Computed properties of Zr2CoRh (Cmmm)

Zr2CoRh was built from Zr2MnRh (P4/mmm) by rearranging the Mn and Rh atoms into a pattern of space group Cmmm, then replacing Mn by Co.

Method
The geometry is from r2SCAN (VASP, 500 eV cutoff) under symmetry constraints. Single-point runs followed with AM05 (VASP). Values from PBEsol (GPAW) and the machine-learned potential MACE-MPA-0 follow a separate relaxation.

Computing times, on virtual CPUs of a shared AMD EPYC server
Method | k-points | One run
r2SCAN (VASP) | 7×7×12 | not given
r2SCAN (GPAW) | 7×7×12 | 9.7 min on 8 CPUs
PBEsol (GPAW) | 7×7×12 | 2.9 min on 8 CPUs
AM05 (VASP) | 7×7×12 | not given
MACE-MPA-0 | n/a | under 1 s on 1 CPU
PBEsol+DMFT (w2dynamics) | 10×6×6 | not given
One run is the wall time to compute the 8-atom cell from scratch, at fixed geometry with those k-points, plus any analysis of its bands, orbitals and charges, which differs between methods. DMFT's k-points and times are for primitive cells, which can have fewer atoms, and one run covers its bands and all the iterations of its loop.

The properties listed below are for a state with no moment on Co. The density of states is a broadened average over interpolated bands, and can be 20% or more from the value at the Fermi level itself.

Properties
Property | Method and value
Formation energy (eV/atom) | r2SCAN gives −0.488, PBEsol gives −0.534, MACE-MPA-0 gives −0.517
Volume per atom (Å³) | r2SCAN gives 16.72, PBEsol gives 16.33, MACE-MPA-0 gives 17.19
Bulk modulus (GPa) | MACE-MPA-0 gives 139
Density of states at E_F (states/eV per atom) | r2SCAN gives 0.84, PBEsol gives 0.91, AM05 gives 0.91

It has no band gap in r2SCAN, and the states at the Fermi level are mainly Co d and Zr d. Dynamical mean-field theory (PBEsol+DMFT in w2dynamics; U = 7.3 eV and J = 0.88 eV on Co d; U = 4.5 eV and J = 0.67 eV on Rh d) describes the paramagnet at 600 K. Such results depend on U and J. The paramagnet is a Fermi liquid. It has a mass enhancement of 1.3 and no large unscreened d moment.

Stability
At 0 K, MACE-MPA-0 finds no imaginary vibration in a supercell of 32 atoms.

Structure
The crystal is orthorhombic (Cmmm). Its primitive cell in extended XYZ format, in Å:
8
Lattice="0 3.2596 6.5659 0 3.2596 -6.5659 -3.1257 0 0" pbc="T T T"
Co -1.563 1.63 -0.221
Co -1.563 4.889 -3.062
Rh -1.563 4.889 0.097
Rh -1.563 4.889 3.186
Zr 0 3.391 -4.924
Zr 0 3.128 1.641
Zr 0 3.26 -1.641
Zr 0 3.26 4.924